Orthorhombic HfZr2Pt3Ga3 from first principles

This crystal was derived from ZrPtAl (P-62m) by replacing Al by Zn, then replacing 33.3% of the Zr by Hf in an ordered pattern, then replacing Zn by Ga.

Our DFT code relaxed the cell in r2SCAN, with our DFT code's soft PAW datasets, plane waves to 500 eV, Gaussian smearing of 0.1 eV. A copy was also relaxed with PBEsol (our DFT code) and the machine-learned potential PET-OMAD-S.

Computing times, on virtual CPUs of a shared AMD EPYC server
Method | k-points | One run
r2SCAN (our DFT code) | 5×5×9 | 83 s on 1 CPU
PBEsol (our DFT code) | 5×5×9 | 60 s on 1 CPU
r2SCAN+rVV10 (VASP) | 5×5×9 | not given
HSE06 (our DFT code) | 5×5×9 | 76 s on 8 CPUs
PET-OMAD-S | n/a | under 1 s on 1 CPU
One run is the wall time to compute the 9-atom cell from scratch, at fixed geometry with those k-points, plus any analysis of its bands, orbitals and charges, which differs between methods.

A machine-learned potential finds that this structure, once disturbed, distorts and gains at least 6 meV per atom. The density of states is a broadened average over interpolated bands, and can be 20% or more from the value at the Fermi level itself.

The crystal is orthorhombic (Amm2). Its primitive cell in POSCAR format:
HfZr2Pt3Ga3
1.0
7.1144 -0.0155 0
-3.5707 6.1846 0
0 0 3.5825
Ga Hf Zr Pt
3 1 2 3
Direct
0 0.2635 0.5
0.2659 0.0008 0.5
0.7341 0.735 0.5
0 0.6041 0
0.6038 0.0003 0
0.3962 0.3965 0
0 0.9971 0
0.6703 0.3365 0.5
0.3297 0.6662 0.5

Formation energy (eV/atom): r2SCAN gives −1.058, PBEsol gives −0.996, PET-OMAD-S gives −0.996
Volume per atom (Å³): r2SCAN gives 17.49, PBEsol gives 17.17, PET-OMAD-S gives 17.14
Bulk modulus (GPa): PBEsol gives 174, PET-OMAD-S gives 157
Density of states at E_F (states/eV per atom): r2SCAN gives 0.22, PBEsol gives 0.24
Shear modulus (GPa): PBEsol gives 76, PET-OMAD-S gives 63
Debye temperature from elasticity (K): PBEsol gives 319, PET-OMAD-S gives 291

It has no band gap in r2SCAN. It has none in HSE06 either.

At 0 K, r2SCAN finds no imaginary vibration at the zone centre, though PET-OMAD-S finds it unstable, with imaginary vibration in a supercell of 18 atoms (down to 59i cm⁻¹).